Relaxed structures: Sn2CSi5

Hydrostatic pressure was applied to Sn2CSi5. The atoms and the lattice relaxed at each pressure.

Sn2CSi5 (Cmm2), relaxed in LDA (VASP):
{"group": "Cmm2", "cell": {"a": 7.513, "b": 7.73, "c": 5.512}, "sites": [["C", "2a", 0, 0, 0.9731], ["Si", "2b", 0, 0.5, 0.9617], ["Si", "4c", 0.25, 0.25, 0.5356], ["Si", "4d", 0.2174, 0, 0.7734], ["Sn", "4e", 0, 0.2335, 0.2236]]}

Sn2CSi5 (Cmm2), relaxed in PBE+D3 (CP2K):
{"group": "Cmm2", "cell": {"a": 7.611, "b": 7.809, "c": 5.576}, "sites": [["C", "2a", 0, 0, 0.9687], ["Si", "2b", 0, 0.5, 0.9646], ["Si", "4c", 0.25, 0.25, 0.5348], ["Si", "4d", 0.2199, 0, 0.7722], ["Sn", "4e", 0, 0.2348, 0.2263]]}

Sn2CSi5 (Cmm2), at 1 GPa, relaxed in r2SCAN (VASP):
{"group": "Cmm2", "cell": {"a": 7.59, "b": 7.734, "c": 5.495}, "sites": [["C", "2a", 0, 0, 0.9723], ["Si", "2b", 0, 0.5, 0.9648], ["Si", "4c", 0.25, 0.25, 0.5324], ["Si", "4d", 0.2198, 0, 0.7723], ["Sn", "4e", 0, 0.2343, 0.2268]]}

Sn2CSi5 (Cmm2), at 1 GPa, relaxed in PBEsol (GPAW):
{"group": "Cmm2", "cell": {"a": 7.528, "b": 7.726, "c": 5.5}, "sites": [["C", "2a", 0, 0, 0.9759], ["Si", "2b", 0, 0.5, 0.9609], ["Si", "4c", 0.25, 0.25, 0.5343], ["Si", "4d", 0.2172, 0, 0.7735], ["Sn", "4e", 0, 0.2341, 0.2238]]}

Sn2CSi5 (Cmm2), at 1 GPa, relaxed in LDA (VASP):
{"group": "Cmm2", "cell": {"a": 7.48, "b": 7.701, "c": 5.496}, "sites": [["C", "2a", 0, 0, 0.9738], ["Si", "2b", 0, 0.5, 0.9602], ["Si", "4c", 0.25, 0.25, 0.5361], ["Si", "4d", 0.2169, 0, 0.7735], ["Sn", "4e", 0, 0.2339, 0.2234]]}

Sn2CSi5 (Cmm2), at 1 GPa, relaxed in PBE+D3 (CP2K):
{"group": "Cmm2", "cell": {"a": 7.583, "b": 7.776, "c": 5.552}, "sites": [["C", "2a", 0, 0, 0.9694], ["Si", "2b", 0, 0.5, 0.9636], ["Si", "4c", 0.25, 0.25, 0.5349], ["Si", "4d", 0.2196, 0, 0.7724], ["Sn", "4e", 0, 0.235, 0.2262]]}

Sn2CSi5 (Cmm2), at 2 GPa, relaxed in r2SCAN (VASP):
{"group": "Cmm2", "cell": {"a": 7.565, "b": 7.707, "c": 5.475}, "sites": [["C", "2a", 0, 0, 0.9727], ["Si", "2b", 0, 0.5, 0.9639], ["Si", "4c", 0.25, 0.25, 0.5325], ["Si", "4d", 0.2195, 0, 0.7724], ["Sn", "4e", 0, 0.2345, 0.2267]]}

Sn2CSi5 (Cmm2), at 2 GPa, relaxed in PBEsol (GPAW):
{"group": "Cmm2", "cell": {"a": 7.5, "b": 7.697, "c": 5.482}, "sites": [["C", "2a", 0, 0, 0.9768], ["Si", "2b", 0, 0.5, 0.9594], ["Si", "4c", 0.25, 0.25, 0.5346], ["Si", "4d", 0.2167, 0, 0.7736], ["Sn", "4e", 0, 0.2345, 0.2237]]}

Sn2CSi5 (Cmm2), at 2 GPa, relaxed in LDA (VASP):
{"group": "Cmm2", "cell": {"a": 7.455, "b": 7.674, "c": 5.477}, "sites": [["C", "2a", 0, 0, 0.9747], ["Si", "2b", 0, 0.5, 0.9588], ["Si", "4c", 0.25, 0.25, 0.5363], ["Si", "4d", 0.2164, 0, 0.7736], ["Sn", "4e", 0, 0.2344, 0.2233]]}

Sn2CSi5 (Cmm2), at 2 GPa, relaxed in PBE+D3 (CP2K):
{"group": "Cmm2", "cell": {"a": 7.555, "b": 7.746, "c": 5.531}, "sites": [["C", "2a", 0, 0, 0.97], ["Si", "2b", 0, 0.5, 0.9627], ["Si", "4c", 0.25, 0.25, 0.5351], ["Si", "4d", 0.2192, 0, 0.7725], ["Sn", "4e", 0, 0.2352, 0.2261]]}

Sn2CSi5 (Cmm2), at 3 GPa, relaxed in r2SCAN (VASP):
{"group": "Cmm2", "cell": {"a": 7.54, "b": 7.679, "c": 5.459}, "sites": [["C", "2a", 0, 0, 0.9733], ["Si", "2b", 0, 0.5, 0.9627], ["Si", "4c", 0.25, 0.25, 0.5327], ["Si", "4d", 0.2191, 0, 0.7727], ["Sn", "4e", 0, 0.2347, 0.2266]]}

Sn2CSi5 (Cmm2), at 3 GPa, relaxed in PBEsol (GPAW):
{"group": "Cmm2", "cell": {"a": 7.468, "b": 7.672, "c": 5.467}, "sites": [["C", "2a", 0, 0, 0.9775], ["Si", "2b", 0, 0.5, 0.9583], ["Si", "4c", 0.25, 0.25, 0.5351], ["Si", "4d", 0.2162, 0, 0.7736], ["Sn", "4e", 0, 0.2348, 0.2235]]}

Sn2CSi5 (Cmm2), at 3 GPa, relaxed in LDA (VASP):
{"group": "Cmm2", "cell": {"a": 7.419, "b": 7.649, "c": 5.467}, "sites": [["C", "2a", 0, 0, 0.9752], ["Si", "2b", 0, 0.5, 0.9584], ["Si", "4c", 0.25, 0.25, 0.5367], ["Si", "4d", 0.2162, 0, 0.7737], ["Sn", "4e", 0, 0.2344, 0.2228]]}

Sn2CSi5 (Cmm2), at 3 GPa, relaxed in PBE+D3 (CP2K):
{"group": "Cmm2", "cell": {"a": 7.532, "b": 7.716, "c": 5.509}, "sites": [["C", "2a", 0, 0, 0.9706], ["Si", "2b", 0, 0.5, 0.9615], ["Si", "4c", 0.25, 0.25, 0.5351], ["Si", "4d", 0.2189, 0, 0.7727], ["Sn", "4e", 0, 0.2355, 0.2261]]}

Sn2CSi5 (Cmm2), at 4 GPa, relaxed in r2SCAN (VASP):
{"group": "Cmm2", "cell": {"a": 7.519, "b": 7.656, "c": 5.438}, "sites": [["C", "2a", 0, 0, 0.9739], ["Si", "2b", 0, 0.5, 0.9617], ["Si", "4c", 0.25, 0.25, 0.5329], ["Si", "4d", 0.2187, 0, 0.7728], ["Sn", "4e", 0, 0.235, 0.2265]]}

Sn2CSi5 (Cmm2), at 4 GPa, relaxed in PBEsol (GPAW):
{"group": "Cmm2", "cell": {"a": 7.472, "b": 7.631, "c": 5.437}, "sites": [["C", "2a", 0, 0, 0.9803], ["Si", "2b", 0, 0.5, 0.9533], ["Si", "4c", 0.25, 0.25, 0.5348], ["Si", "4d", 0.2146, 0, 0.7744], ["Sn", "4e", 0, 0.2367, 0.224]]}

Sn2CSi5 (Cmm2), at 4 GPa, relaxed in LDA (VASP):
{"group": "Cmm2", "cell": {"a": 7.402, "b": 7.622, "c": 5.445}, "sites": [["C", "2a", 0, 0, 0.9769], ["Si", "2b", 0, 0.5, 0.9557], ["Si", "4c", 0.25, 0.25, 0.5369], ["Si", "4d", 0.2152, 0, 0.7739], ["Sn", "4e", 0, 0.2354, 0.2229]]}

Sn2CSi5 (Cmm2), at 4 GPa, relaxed in PBE+D3 (CP2K):
{"group": "Cmm2", "cell": {"a": 7.535, "b": 7.685, "c": 5.469}, "sites": [["C", "2a", 0, 0, 0.9717], ["Si", "2b", 0, 0.5, 0.9597], ["Si", "4c", 0.25, 0.25, 0.5345], ["Si", "4d", 0.2184, 0, 0.7726], ["Sn", "4e", 0, 0.2364, 0.2272]]}
